Crystal record: WHfMo2Se8 (Pmm2)

WHfMo2Se8 was built from WMo3Se8 (Pmm2; itself made from MoSe2 by substitution) by replacing 33.3% of the Mo by Hf in an ordered pattern.

How was it computed?
Structure relaxed by PBE+D3(BJ) in the program GPAW.

Computing times, on virtual CPUs of a shared server
Method | k-points | One run
PBE+D3(BJ) (GPAW) | 11×3×6 | 3 min on 6 CPUs
SCAN (VASP) | 11×3×6 | not given
One run is the wall time to compute the 12-atom cell from scratch, at fixed geometry with those k-points, plus any analysis of its bands, orbitals and charges, which differs between methods.

The density of states is a broadened average over interpolated bands, and can be 20% or more from the value at the Fermi level itself.

Where are the atoms?
The crystal is orthorhombic (Pmm2). Its primitive cell in JSON:
{"lattice_angstrom": [[3.3495, 0.0, 0.0], [0.0, 12.6578, 0.0], [0.0, 0.0, 5.83]], "species": ["Se", "Se", "Se", "Se", "Se", "Se", "Se", "Se", "Hf", "Mo", "Mo", "W"], "fractional": [[0.0, 0.8602, 0.1601], [0.5, 0.3697, 0.3329], [0.0, 0.1398, 0.1601], [0.5, 0.6303, 0.3329], [0.5, 0.8691, 0.6789], [0.0, 0.3698, 0.8325], [0.5, 0.1309, 0.6789], [0.0, 0.6302, 0.8325], [0.5, 0.0, 0.3207], [0.0, 0.5, 0.1667], [0.0, 0.0, 0.8389], [0.5, 0.5, 0.6646]]}

What does the calculation predict?
Property | PBE+D3(BJ)
Formation energy (eV/atom) | −0.710
Volume per atom (Å³) | 20.60
Density of states within 0.4 eV of E_F (states/eV per atom) | 0.32

It has no band gap in PBE+D3(BJ), and the states at the Fermi level are mainly Mo d and Se p.

What is known of its stability?
Its PBE+D3(BJ) energy of mixing from WMo3Se8 and WHf3Se8 in the Pmm2 structure is +41 meV/atom.